Relaxed structures: Ti2CoAl

Films of Ti2CoAl with (11-20) faces were cut to different thicknesses. Each has the bulk's composition, and bare surfaces. The in-plane lattice was held at the bulk's, and all atoms relaxed.

Ti2CoAl (R3m), spin-polarized, relaxed in PBEsol:
{"group": "R3m", "cell": {"a": 2.846, "c": 24.931}, "sites": [["Al", "3a", 0, 0, 0.7597], ["Co", "3a", 0, 0, 0.5014], ["Ti", "3a", 0, 0, 0.2409], ["Ti", "3a", 0, 0, 0.9981]]}

Ti2CoAl (R3m), spin-polarized, relaxed in r2SCAN (doubtful):
{"group": "R3m", "cell": {"a": 2.85, "c": 25.632}, "sites": [["Al", "3a", 0, 0, 0.7583], ["Co", "3a", 0, 0, 0.5004], ["Ti", "3a", 0, 0, 0.2427], ["Ti", "3a", 0, 0, 0.9985]]}

The (11-20) surface of Ti2CoAl (R3m), 4.3 Å film, spin-polarized, relaxed in PBEsol:
12
Lattice="8.4721 0.0023 0 -0.9572 4.8351 0 0 0 15.8473" pbc="T T F"
Ti 2.309 1.131 6.442
Al 5.336 3.592 6.544
Ti -0.538 2.719 6.569
Co 3.195 4.693 6.805
Ti 0.134 0.255 7.924
Al 5.926 1.231 7.924
Co 3.714 2.173 7.924
Ti 1.523 3.51 7.924
Co 3.195 4.693 9.043
Ti -0.538 2.719 9.279
Al 5.336 3.592 9.303
Ti 2.309 1.131 9.405

The (11-20) surface of Ti2CoAl (R3m), 4.3 Å film, spin-polarized, relaxed in r2SCAN (doubtful):
12
Lattice="8.7019 0.0457 0 -0.9584 4.8413 0 0 0 15.8473" pbc="T T F"
Ti 2.325 1.155 6.489
Ti 8.151 2.761 6.54
Al 5.548 3.655 6.584
Co 3.379 4.701 6.844
Ti 0.071 0.237 7.924
Al 6.111 1.296 7.924
Co 3.828 2.194 7.924
Ti 1.515 3.494 7.924
Co 3.379 4.701 9.003
Ti 8.151 2.761 9.307
Al 5.548 3.655 9.264
Ti 2.325 1.155 9.358

The (11-20) surface of Ti2CoAl (R3m), 5.7 Å film, spin-polarized, relaxed in PBEsol:
16
Lattice="8.4721 0.0023 0 -0.9572 4.8351 0 0 0 17.271" pbc="T T F"
Ti 2.417 1.095 6.402
Al 5.309 3.698 6.507
Ti 7.951 2.537 6.585
Co 3.218 4.76 7.089
Ti 0.013 0.092 7.837
Co 3.699 2.327 7.796
Al 5.913 1.324 7.947
Ti 1.539 3.516 8.007
Ti 2.018 1.099 9.264
Al 5.435 3.742 9.324
Ti -0.466 2.51 9.434
Co 3.22 4.745 9.475
Co 3.697 2.343 10.182
Ti 8.43 0.119 10.687
Al 5.788 1.28 10.764
Ti 1.939 3.512 10.869

The (11-20) surface of Ti2CoAl (R3m), 7.1 Å film, spin-polarized, relaxed in PBEsol:
20
Lattice="8.4721 0.0023 0 -0.9572 4.8351 0 0 0 18.6947" pbc="T T F"
Ti 2.418 1.201 6.482
Ti -0.478 2.582 6.503
Al 5.323 3.559 6.547
Co 3.27 4.696 7.025
Ti 0.024 0.079 7.824
Al 5.944 1.266 7.9
Ti 1.555 3.581 7.938
Co 3.706 2.257 8.001
Co 4.138 0.08 9.347
Ti 1.967 1.171 9.347
Ti 7.946 2.552 9.347
Al 5.346 3.708 9.347
Co 3.706 2.257 10.693
Al 5.944 1.266 10.794
Ti 1.555 3.581 10.756
Ti 0.024 0.079 10.87
Co 3.27 4.696 11.67
Al 5.323 3.559 12.147
Ti 2.418 1.201 12.212
Ti -0.478 2.582 12.192

The (11-20) surface of Ti2CoAl (R3m), 7.1 Å film, spin-polarized, relaxed in r2SCAN (doubtful):
20
Lattice="8.7019 0.0457 0 -0.9584 4.8413 0 0 0 18.6947" pbc="T T F"
Ti 8.183 2.622 6.439
Ti 2.439 1.174 6.461
Al 5.482 3.693 6.62
Co 3.365 4.747 7.128
Ti 0.035 0.121 7.775
Al 6.121 1.347 7.92
Ti 1.54 3.476 7.899
Co 3.847 2.342 8.065
Ti 2.057 1.086 9.347
Ti 8.17 2.595 9.347
Al 5.641 3.781 9.347
Co 3.416 4.807 9.347
Co 3.847 2.342 10.63
Al 6.121 1.347 10.775
Ti 1.54 3.476 10.796
Ti 0.035 0.121 10.92
Co 3.365 4.747 11.566
Al 5.482 3.693 12.075
Ti 2.439 1.174 12.234
Ti 8.183 2.622 12.256

The (11-20) surface of Ti2CoAl (R3m), 8.5 Å film, spin-polarized, relaxed in PBEsol:
24
Lattice="8.4721 0.0023 0 -0.9572 4.8351 0 0 0 20.1184" pbc="T T F"
Ti 2.564 1.116 6.535
Ti -0.348 2.529 6.533
Al 5.376 3.535 6.545
Co 3.411 4.567 7.371
Ti 0.057 0.035 7.695
Al 6.022 1.29 7.831
Co 3.801 2.121 8.02
Ti 1.606 3.549 8.051
Ti 1.833 1.179 9.287
Ti 7.821 2.59 9.308
Al 5.227 3.866 9.28
Co 3.961 0.23 9.707
Co 3.483 2.648 10.412
Ti 8.3 0.173 10.81
Al 5.705 1.448 10.838
Ti 1.355 3.596 10.831
Ti 2.085 1.131 12.067
Co 3.323 4.538 12.099
Al 5.544 3.707 12.288
Ti -0.421 2.453 12.423
Co 3.89 2.149 12.747
Ti 0.131 0.112 13.586
Al 5.854 1.117 13.573
Ti 2.085 3.533 13.584

The (11-20) surface of Ti2CoAl (R3m), 8.5 Å film, spin-polarized, relaxed in r2SCAN (doubtful):
24
Lattice="8.7019 0.0457 0 -0.9584 4.8413 0 0 0 20.1184" pbc="T T F"
Ti 8.161 2.641 6.387
Ti 2.612 1.014 6.464
Al 5.481 3.763 6.596
Co 3.451 4.677 7.544
Ti 0.045 0.154 7.687
Al 6.134 1.415 7.927
Co 3.877 2.292 7.91
Ti 1.517 3.369 7.884
Ti 2.051 1.003 9.273
Ti 8.132 2.639 9.314
Al 5.567 3.899 9.285
Co 4.264 0.058 9.801
Co 3.784 2.479 10.317
Ti 8.611 0.218 10.804
Al 6.047 1.478 10.834
Ti 1.571 3.424 10.845
Ti 1.996 0.948 12.235
Al 5.655 3.835 12.191
Co 3.398 4.713 12.208
Ti -0.434 2.574 12.431
Co 3.93 2.257 12.574
Al 5.96 1.342 13.523
Ti 8.64 0.221 13.732
Ti 2.133 3.435 13.654
